Relaxed structures: Fe3NiB2

Biaxial strain was applied to Fe3NiB2 in the (001) plane. Positive strain is tensile. Indices refer to the conventional cell of the ordered crystal (Fmm2). On the tetragonal axes of the simpler crystal in which Fe and Ni aren't told apart, (001) is of the type {110}. The atoms and the rest of the lattice relaxed, so that the only stress is the imposed one.

Fe3NiB2 (Fmm2), -2% biaxial strain in the (001) plane, spin-polarized, relaxed in LDA (VASP):
{"group": "Fmm2", "cell": {"a": 4.01, "b": 6.791, "c": 7.19}, "sites": [["B", "8b", 0.25, 0.25, 0.2496], ["Fe", "4a", 0, 0, 0.6614], ["Fe", "8c", 0, 0.1644, 0.9993], ["Ni", "4a", 0, 0, 0.3408]]}

Fe3NiB2 (Fmm2), -1% biaxial strain in the (001) plane, spin-polarized, relaxed in LDA (VASP):
{"group": "Fmm2", "cell": {"a": 4.051, "b": 6.86, "c": 7.11}, "sites": [["B", "8b", 0.25, 0.25, 0.2504], ["Fe", "4a", 0, 0, 0.3367], ["Fe", "8c", 0, 0.1641, 0.0008], ["Ni", "4a", 0, 0, 0.6608]]}

Fe3NiB2 (Fmm2), +1% biaxial strain in the (001) plane, spin-polarized, relaxed in LDA (VASP):
{"group": "Fmm2", "cell": {"a": 4.133, "b": 6.999, "c": 6.962}, "sites": [["B", "8b", 0.25, 0.25, 0.2495], ["Fe", "4a", 0, 0, 0.6675], ["Fe", "8c", 0, 0.1632, 0.9989], ["Ni", "4a", 0, 0, 0.3357]]}

Fe3NiB2 (Fmm2), +2% biaxial strain in the (001) plane, spin-polarized, relaxed in LDA (VASP):
{"group": "Fmm2", "cell": {"a": 4.174, "b": 7.068, "c": 6.9}, "sites": [["B", "8b", 0.25, 0.25, 0.2505], ["Fe", "4a", 0, 0, 0.3306], ["Fe", "8c", 0, 0.1628, 0.0012], ["Ni", "4a", 0, 0, 0.6659]]}

Fe3NiB2 (Fmm2), +2% biaxial strain in the (001) plane, other dimensions held, spin-polarized, relaxed in LDA (VASP):
{"group": "Fmm2", "cell": {"a": 4.174, "b": 7.068, "c": 7.033}, "sites": [["B", "8b", 0.25, 0.25, 0.2505], ["Fe", "4a", 0, 0, 0.332], ["Fe", "8c", 0, 0.1637, 0.0009], ["Ni", "4a", 0, 0, 0.6651]]}
